Crystal record: MgZn5Se6 (Cm)

MgZn5Se6 was modelled from MgZn5O6 (Cm; itself made from ZnO by substitution) by replacing O by Se.

Method
PBE: plane-wave DFT (VASP), gave the structure
HSE06@PBE: hybrid DFT (GPAW), at the PBE geometry
MACE-MPA-0: machine-learned potential, relaxed for itself

Computing times, on virtual CPUs of a shared server
Method | k-points | One run
PBE (VASP) | 7×7×3 | not given
rSCAN (VASP) | 7×7×3 | not given
HSE06@PBE (GPAW) | 4×4×2 | 23 min on 8 CPUs
MACE-MPA-0 | n/a | under 1 s on 1 CPU
One run is the wall time to compute the 12-atom cell from scratch, at fixed geometry with those k-points, plus any analysis of its bands, orbitals and charges, which differs between methods.

Structure
The crystal is monoclinic, Cm (No. 8), with a = 15.151 Å, b = 4.083 Å, c = 9.746 Å, β = 105.6°. Its sites are Se 2a (0.8504, 0, 0.827), 2a (0.2371, 0, 0.097), 2a (0.5159, 0, 0.151), 2a (0.9057, 0, 0.425), 2a (0.1753, 0, 0.481), 2a (0.5704, 0, 0.764); Mg 2a (0.7780, 0, 0.555); Zn 2a (0.7232, 0, 0.946), 2a (0.1114, 0, 0.219), 2a (0.3913, 0, 0.274), 2a (0.0549, 0, 0.610), 2a (0.4471, 0, 0.891).

Properties
Property | Method and value
Band gap (eV) | PBE gives 1.32, HSE06@PBE gives 2.28
Formation energy (eV/atom) | PBE gives −0.789, MACE-MPA-0 gives −0.807
Volume per atom (Å³) | PBE gives 24.20, MACE-MPA-0 gives 24.36
Bulk modulus (GPa) | MACE-MPA-0 gives 55
Harmonic-mean electron mass (m_e) | PBE gives 0.108
Harmonic-mean hole mass (m_e) | PBE gives 0.31

In PBE the gap is direct; the valence edge is mainly Se p; the conduction edge is mainly Zn s and Se s.

Stability
At 0 K, MACE-MPA-0 finds no imaginary vibration in a supercell of 24 atoms.